Relaxed structures: AgLiClBr

Biaxial strain was applied to AgLiClBr in the (10-10) plane. Positive strain is tensile. Indices refer to the conventional cell of the ordered crystal (P3m1). The atoms and the rest of the lattice relaxed, so that the only stress is the imposed one.

AgLiClBr (P3m1), relaxed in PBE (GPAW):
{"group": "P3m1", "cell": {"a": 4.184, "c": 6.973}, "sites": [["Ag", "1a", 0, 0, 0.8493], ["Br", "1c", "2/3", "1/3", 0.0251], ["Cl", "1a", 0, 0, 0.4804], ["Li", "1c", "2/3", "1/3", 0.3952]]}

AgLiClBr (P3m1), +1% biaxial strain in the (10-10) plane, relaxed in PBE (GPAW):
{"group": "Cm", "cell": {"a": 7.15, "b": 4.226, "c": 7.042, "beta": 90.03}, "sites": [["Ag", "2a", 0.4984, 0.5, 0.8484], ["Br", "2a", 0.3368, 0, 0.0254], ["Cl", "2a", 0.4979, 0.5, 0.4823], ["Li", "2a", 0.3335, 0, 0.3939]]}

AgLiClBr (P3m1), +2% biaxial strain in the (10-10) plane, relaxed in PBE (GPAW):
{"group": "Cm", "cell": {"a": 7.057, "b": 4.268, "c": 7.112, "beta": 90.03}, "sites": [["Ag", "2a", 0.4968, 0.5, 0.8477], ["Br", "2a", 0.3403, 0, 0.0256], ["Cl", "2a", 0.4957, 0.5, 0.484], ["Li", "2a", 0.3339, 0, 0.3926]]}

AgLiClBr (P3m1), +3% biaxial strain in the (10-10) plane, relaxed in PBE (GPAW):
{"group": "Cm", "cell": {"a": 6.964, "b": 4.31, "c": 7.182, "beta": 90.01}, "sites": [["Ag", "2a", 0.4958, 0.5, 0.847], ["Br", "2a", 0.3444, 0, 0.0259], ["Cl", "2a", 0.493, 0.5, 0.4858], ["Li", "2a", 0.3335, 0, 0.3914]]}

AgLiClBr (P3m1), +3% biaxial strain in the (10-10) plane, other dimensions held, relaxed in PBE (GPAW):
{"group": "Cm", "cell": {"a": 7.247, "b": 4.31, "c": 7.182, "beta": 90.0}, "sites": [["Ag", "2a", 0.4986, 0.5, 0.8512], ["Br", "2a", 0.3379, 0, 0.021], ["Cl", "2a", 0.4975, 0.5, 0.4856], ["Li", "2a", 0.3327, 0, 0.3923]]}
